Relaxed structures: Lu4Sn3GeO14

In Lu4Sn3GeO14, every Ge atom was replaced by Zr or Pb. Each began in the structure of Lu4Sn3GeO14, and the atoms and the lattice relaxed within its symmetry.

Lu4Sn3GeO14 (R-3m), relaxed in HSE06 (VASP):
{"group": "R-3m", "cell": {"a": 7.205, "c": 17.699}, "sites": [["Ge", "3b", 0, 0, 0.5], ["Lu", "3a", 0, 0, 0], ["Lu", "9d", 0, 0.5, 0.5], ["O", "6c", 0, 0, 0.1263], ["O", "18h", 0.0465, 0.5233, 0.367], ["O", "18h", 0.0699, 0.535, 0.1128], ["Sn", "9e", 0, 0.5, 0]]}

Lu4ZrSn3O14 (R-3m), relaxed in PBEsol (VASP):
{"group": "R-3m", "cell": {"a": 7.283, "c": 17.954}, "sites": [["Lu", "3a", 0, 0, 0], ["Lu", "9d", 0, 0.5, 0.5], ["O", "6c", 0, 0, 0.1245], ["O", "18h", 0.0411, 0.5205, 0.1137], ["O", "18h", 0.0436, 0.5218, 0.3629], ["Sn", "9e", 0, 0.5, 0], ["Zr", "3b", 0, 0, 0.5]]}

Lu4ZrSn3O14 (R-3m), relaxed in r2SCAN (VASP):
{"group": "R-3m", "cell": {"a": 7.304, "c": 17.982}, "sites": [["Lu", "3a", 0, 0, 0], ["Lu", "9d", 0, 0.5, 0.5], ["O", "6c", 0, 0, 0.1244], ["O", "18h", 0.0417, 0.5208, 0.1132], ["O", "18h", 0.0461, 0.5231, 0.362], ["Sn", "9e", 0, 0.5, 0], ["Zr", "3b", 0, 0, 0.5]]}

Lu4Sn3PbO14 (R-3m), relaxed in PBEsol (VASP):
{"group": "R-3m", "cell": {"a": 7.349, "c": 17.878}, "sites": [["Lu", "3b", 0, 0, 0.5], ["Lu", "9e", 0, 0.5, 0], ["O", "6c", 0, 0, 0.3762], ["O", "18h", 0.0286, 0.5143, 0.6149], ["O", "18h", 0.0453, 0.5227, 0.8606], ["Pb", "3a", 0, 0, 0], ["Sn", "9d", 0, 0.5, 0.5]]}

Lu4Sn3PbO14 (R-3m), relaxed in r2SCAN (VASP):
{"group": "R-3m", "cell": {"a": 7.359, "c": 17.926}, "sites": [["Lu", "3b", 0, 0, 0.5], ["Lu", "9e", 0, 0.5, 0], ["O", "6c", 0, 0, 0.3762], ["O", "18h", 0.0303, 0.5151, 0.6143], ["O", "18h", 0.0478, 0.5239, 0.8598], ["Pb", "3a", 0, 0, 0], ["Sn", "9d", 0, 0.5, 0.5]]}

Lu4ZrSn3O14 (R-3m), held on the lattice of Lu4Sn3GeO14, relaxed in HSE06 (VASP):
{"group": "R-3m", "cell": {"a": 7.205, "c": 17.7}, "sites": [["Lu", "3a", 0, 0, 0], ["Lu", "9d", 0, 0.5, 0.5], ["O", "6c", 0, 0, 0.1244], ["O", "18h", 0.0411, 0.5205, 0.1134], ["O", "18h", 0.046, 0.523, 0.362], ["Sn", "9e", 0, 0.5, 0], ["Zr", "3b", 0, 0, 0.5]]}

Lu4ZrSn3O14 (R-3m), held on the lattice of Lu4Sn3GeO14, relaxed in PBEsol (VASP):
{"group": "R-3m", "cell": {"a": 7.191, "c": 17.713}, "sites": [["Lu", "3a", 0, 0, 0], ["Lu", "9d", 0, 0.5, 0.5], ["O", "6c", 0, 0, 0.1244], ["O", "18h", 0.0391, 0.5195, 0.1141], ["O", "18h", 0.0423, 0.5211, 0.3632], ["Sn", "9e", 0, 0.5, 0], ["Zr", "3b", 0, 0, 0.5]]}

Lu4ZrSn3O14 (R-3m), held on the lattice of Lu4Sn3GeO14, relaxed in r2SCAN (VASP):
{"group": "R-3m", "cell": {"a": 7.205, "c": 17.718}, "sites": [["Lu", "3a", 0, 0, 0], ["Lu", "9d", 0, 0.5, 0.5], ["O", "6c", 0, 0, 0.1243], ["O", "18h", 0.0397, 0.5198, 0.1137], ["O", "18h", 0.0446, 0.5223, 0.3624], ["Sn", "9e", 0, 0.5, 0], ["Zr", "3b", 0, 0, 0.5]]}
